Relaxed structures: SiC

Films of SiC with (100) faces were cut to different thicknesses. Each has the bulk's composition, and bare surfaces. The in-plane lattice was held at the bulk's, and all atoms relaxed.

The (100) surface of SiC (Pmma), 4.5 Å film, relaxed in r2SCAN (VASP):
12
Lattice="3.1068 0 0 0 9.1019 0 0 0 15.9846" pbc="T T F"
Si 1.553 0.982 6.426
C 0 1.834 6.395
Si 0 6.032 6.678
C 1.553 5.109 7.207
Si 0 2.809 7.992
C 1.553 3.824 7.992
C 0 7.38 7.992
Si 1.553 8.363 7.992
C 1.553 5.109 8.778
Si 0 6.032 9.306
Si 1.553 0.982 9.559
C 0 1.834 9.589

The (100) surface of SiC (Pmma), 4.5 Å film, relaxed in PBEsol (VASP):
12
Lattice="3.1102 0 0 0 9.1376 0 0 0 15.9846" pbc="T T F"
Si 1.555 0.98 6.441
C 0 1.844 6.395
Si 0 6.058 6.674
C 1.555 5.134 7.211
Si 0 2.822 7.992
C 1.555 3.848 7.992
C 0 7.401 7.992
Si 1.555 8.386 7.992
C 1.555 5.134 8.773
Si 0 6.058 9.311
Si 1.555 0.98 9.544
C 0 1.844 9.59

The (100) surface of SiC (Pmma), 6.0 Å film, relaxed in r2SCAN (VASP):
16
Lattice="3.1068 0 0 0 9.1019 0 0 0 17.4769" pbc="T T F"
Si 1.553 0.97 6.425
C 0 1.815 6.598
C 1.553 5.003 6.779
Si 0 5.825 6.756
Si 1.553 8.282 7.832
C 0 7.268 7.875
Si 0 2.982 7.965
C 1.553 4.076 8.053
C 1.553 5.026 9.424
Si 0 6.119 9.512
Si 1.553 0.82 9.645
C 0 1.834 9.602
Si 0 3.277 10.721
C 1.553 4.099 10.698
C 0 7.287 10.879
Si 1.553 8.132 11.052

The (100) surface of SiC (Pmma), 6.0 Å film, relaxed in PBEsol (VASP):
16
Lattice="3.1102 0 0 0 9.1376 0 0 0 17.4769" pbc="T T F"
Si 1.555 1.001 6.448
C 0 1.855 6.604
Si 0 5.863 6.729
C 1.555 5.026 6.851
C 0 7.317 7.85
Si 1.555 8.329 7.829
Si 0 2.989 8.006
C 1.555 4.088 8.074
C 1.555 5.05 9.403
Si 0 6.149 9.471
Si 1.555 0.808 9.648
C 0 1.82 9.627
C 1.555 4.112 10.625
Si 0 3.275 10.748
C 0 7.283 10.873
Si 1.555 8.137 11.029

The (100) surface of SiC (Pmma), 7.5 Å film, relaxed in r2SCAN (VASP):
20
Lattice="3.1068 0 0 0 9.1019 0 0 0 18.9692" pbc="T T F"
Si 1.553 1.038 6.347
C 0 1.901 6.473
Si 0 5.883 6.648
C 1.553 5.071 7.016
Si 1.553 8.319 7.739
C 0 7.299 7.902
Si 0 2.947 7.973
C 1.553 4.034 8.122
Si 1.553 0.806 9.485
C 0 1.839 9.485
C 1.553 4.928 9.485
Si 0 6.141 9.485
C 1.553 4.034 10.847
Si 0 2.947 10.997
C 0 7.299 11.067
Si 1.553 8.319 11.23
C 1.553 5.071 11.953
Si 0 5.883 12.322
C 0 1.901 12.496
Si 1.553 1.038 12.623

The (100) surface of SiC (Pmma), 7.5 Å film, relaxed in PBEsol (VASP):
20
Lattice="3.1102 0 0 0 9.1376 0 0 0 18.9692" pbc="T T F"
Si 1.555 1.037 6.365
C 0 1.915 6.467
Si 0 5.914 6.635
C 1.555 5.088 7.035
Si 1.555 8.343 7.751
C 0 7.321 7.915
Si 0 2.957 7.971
C 1.555 4.069 8.138
Si 1.555 0.816 9.485
C 0 1.853 9.485
C 1.555 4.916 9.485
Si 0 6.167 9.485
C 1.555 4.069 10.831
Si 0 2.957 10.998
C 0 7.321 11.054
Si 1.555 8.343 11.219
C 1.555 5.088 11.934
Si 0 5.914 12.334
C 0 1.915 12.503
Si 1.555 1.037 12.605

The (100) surface of SiC (Pmma), 9.0 Å film, relaxed in r2SCAN (VASP):
24
Lattice="3.1068 0 0 0 9.1019 0 0 0 20.4615" pbc="T T F"
Si 1.553 1.093 6.335
C 0 1.941 6.514
Si 0 5.834 6.725
C 1.553 5.047 7.014
Si 1.553 8.346 7.657
C 0 7.329 7.823
Si 0 2.977 8.007
C 1.553 4.025 8.173
Si 1.553 0.818 9.422
Si 0 6.125 9.441
C 0 1.852 9.529
C 1.553 4.968 9.517
C 1.553 4.134 10.945
C 0 7.249 10.933
Si 0 2.977 11.02
Si 1.553 8.284 11.04
C 1.553 5.077 12.288
Si 0 6.125 12.454
C 0 1.773 12.639
Si 1.553 0.756 12.804
C 1.553 4.055 13.447
Si 0 3.268 13.736
C 0 7.161 13.948
Si 1.553 8.009 14.127

The (100) surface of SiC (Pmma), 9.0 Å film, relaxed in PBEsol (VASP):
24
Lattice="3.1102 0 0 0 9.1376 0 0 0 20.4615" pbc="T T F"
Si 1.555 1.109 6.357
C 0 1.973 6.516
Si 0 5.863 6.694
C 1.555 5.072 7.084
Si 1.555 8.379 7.662
C 0 7.359 7.83
Si 0 2.989 8.03
C 1.555 4.048 8.207
Si 1.555 0.827 9.424
Si 0 6.154 9.419
C 0 1.86 9.543
C 1.555 4.97 9.528
C 1.555 4.168 10.934
C 0 7.277 10.918
Si 0 2.983 11.042
Si 1.555 8.311 11.037
C 1.555 5.089 12.255
Si 0 6.149 12.432
C 0 1.779 12.632
Si 1.555 0.759 12.8
C 1.555 4.066 13.378
Si 0 3.275 13.768
C 0 7.165 13.945
Si 1.555 8.029 14.105
